Computed properties of Sc6Zn5Al (Cmmm)

The starting structure is a calculated one from the Alexandria database (agm006102455).

r2SCAN: meta-GGA DFT (VASP), gave the structure
PBEsol: plane-wave DFT (VASP), relaxed for itself
PET-MAD-S 1.6: machine-learned potential, relaxed for itself
N12: plane-wave DFT (VASP), relaxed for itself

Computing times, on virtual CPUs of a shared Intel Xeon server
Method | k-points | One run
r2SCAN (VASP) | 7×7×5 | not given
r2SCAN (GPAW) | 7×7×5 | 53 min on 8 CPUs
PBEsol (VASP) | 7×7×5 | not given
N12 (VASP) | 7×7×5 | not given
PET-MAD-S 1.6 | n/a | under 1 s on 1 CPU
One run is the wall time to compute the 12-atom cell from scratch, at fixed geometry with those k-points, plus any analysis of its bands, orbitals and charges, which differs between methods.

N12 is a nonseparable gradient functional of the Minnesota family, fitted to molecules and solids. The density of states is a broadened average over interpolated bands, and can be 20% or more from the value at the Fermi level itself.

The crystal is orthorhombic (Cmmm). Its primitive cell in fractional coordinates:
a, b, c = 7.473, 7.473, 6.701 Å; α, β, γ = 90°, 90°, 143.2°
Al 0.5 0.5 0.5
Sc 0 0 0.2445
Sc 0 0 0.7555
Sc 0.6687 0.3313 0.2482
Sc 0.3313 0.6687 0.7518
Sc 0.3313 0.6687 0.2482
Sc 0.6687 0.3313 0.7518
Zn 0.5 0.5 0
Zn 0.8347 0.1653 0
Zn 0.1653 0.8347 0
Zn 0.8369 0.1631 0.5
Zn 0.1631 0.8369 0.5

At 0 K, PET-MAD-S 1.6 finds no imaginary vibration in a supercell of 24 atoms.

Property | Method and value
Formation energy (eV/atom) | r2SCAN gives −0.434, PBEsol gives −0.398, PET-MAD-S 1.6 gives −0.455, N12 gives −0.342
Volume per atom (Å³) | r2SCAN gives 18.68, PBEsol gives 18.17, PET-MAD-S 1.6 gives 18.73, N12 gives 18.42
Bulk modulus (GPa) | PET-MAD-S 1.6 gives 72
Density of states within 0.4 eV of E_F (states/eV per atom) | r2SCAN gives 0.69, PBEsol gives 0.79, N12 gives 0.80

It has no band gap in r2SCAN, and the states at the Fermi level are mainly Sc d.